Relaxed structures: GaAlP2

The amount of Si in GaAlP2 was varied, by putting it in place of one Al atom (site 1 of 2) in cells of 48 and 24 atoms. In each cell the atoms and the lattice relaxed.

Si substituting for Al (site 1 of 2) in GaAlP2 (Pmm2), 8.33% Si, relaxed in r2SCAN:
{"group": "Amm2", "cell": {"a": 11.658, "b": 15.405, "c": 10.838}, "sites": [["Al", "2a", 0, 0, 0.4999], ["Al", "4d", 0, 0.2498, 0.9969], ["Al", "8f", 0.1658, 0.1255, 0.7509], ["Al", "8f", 0.1682, 0.123, 0.2481], ["Ga", "4c", 0.3346, 0, 0.5003], ["Ga", "4c", 0.3352, 0, 0.0004], ["Ga", "4e", 0.5, 0.1251, 0.2494], ["Ga", "4e", 0.5, 0.1254, 0.7505], ["Ga", "8f", 0.3336, 0.2488, 0.4999], ["P", "2b", 0.5, 0, 0.3749], ["P", "2b", 0.5, 0, 0.8749], ["P", "4c", 0.1632, 0, 0.8809], ["P", "4c", 0.1673, 0, 0.3763], ["P", "4d", 0, 0.1206, 0.1204], ["P", "4d", 0, 0.126, 0.6257], ["P", "4e", 0.5, 0.2494, 0.376], ["P", "8f", 0.1667, 0.2486, 0.3739], ["P", "8f", 0.333, 0.1242, 0.6273], ["P", "8f", 0.3341, 0.1254, 0.1246], ["Si", "2a", 0, 0, 0.9979]]}

Si substituting for Al (site 1 of 2) in GaAlP2 (Pmm2), 8.33% Si, relaxed in PBEsol:
{"group": "Amm2", "cell": {"a": 11.658, "b": 15.365, "c": 10.804}, "sites": [["Al", "2a", 0, 0, 0.4997], ["Al", "4d", 0, 0.2498, 0.9964], ["Al", "8f", 0.1659, 0.1254, 0.7509], ["Al", "8f", 0.1683, 0.1229, 0.2477], ["Ga", "4c", 0.3349, 0, 0.5002], ["Ga", "4c", 0.3355, 0, 0.0004], ["Ga", "4e", 0.5, 0.1251, 0.2493], ["Ga", "4e", 0.5, 0.1255, 0.7506], ["Ga", "8f", 0.3337, 0.2487, 0.4998], ["P", "2b", 0.5, 0, 0.3748], ["P", "2b", 0.5, 0, 0.8749], ["P", "4c", 0.1636, 0, 0.8815], ["P", "4c", 0.1676, 0, 0.3769], ["P", "4d", 0, 0.1204, 0.1205], ["P", "4d", 0, 0.126, 0.6259], ["P", "4e", 0.5, 0.2493, 0.3762], ["P", "8f", 0.1671, 0.2485, 0.374], ["P", "8f", 0.3333, 0.1241, 0.6274], ["P", "8f", 0.3344, 0.1255, 0.1245], ["Si", "2a", 0, 0, 0.9974]]}

Si substituting for Al (site 1 of 2) in GaAlP2 (Pmm2), 16.7% Si, relaxed in r2SCAN:
{"group": "Amm2", "cell": {"a": 11.623, "b": 7.714, "c": 10.804}, "sites": [["Al", "2a", 0, 0, 0.4965], ["Al", "8f", 0.1656, 0.2471, 0.2495], ["Ga", "4c", 0.333, 0, 0.0014], ["Ga", "4c", 0.3346, 0, 0.5006], ["Ga", "4e", 0.5, 0.2498, 0.7511], ["P", "2b", 0.5, 0, 0.3756], ["P", "2b", 0.5, 0, 0.8766], ["P", "4c", 0.1613, 0, 0.8762], ["P", "4c", 0.1676, 0, 0.3757], ["P", "4d", 0, 0.2434, 0.1194], ["P", "8f", 0.333, 0.2487, 0.627], ["Si", "2a", 0, 0, 0.9963]]}

Si substituting for Al (site 1 of 2) in GaAlP2 (Pmm2), 16.7% Si, relaxed in PBEsol:
{"group": "Amm2", "cell": {"a": 11.602, "b": 7.695, "c": 10.78}, "sites": [["Al", "2a", 0, 0, 0.4962], ["Al", "8f", 0.1656, 0.2469, 0.2495], ["Ga", "4c", 0.333, 0, 0.0012], ["Ga", "4c", 0.3349, 0, 0.5008], ["Ga", "4e", 0.5, 0.2499, 0.7512], ["P", "2b", 0.5, 0, 0.3756], ["P", "2b", 0.5, 0, 0.8763], ["P", "4c", 0.1615, 0, 0.8763], ["P", "4c", 0.1681, 0, 0.3762], ["P", "4d", 0, 0.2429, 0.1193], ["P", "8f", 0.3332, 0.2488, 0.627], ["Si", "2a", 0, 0, 0.9959]]}
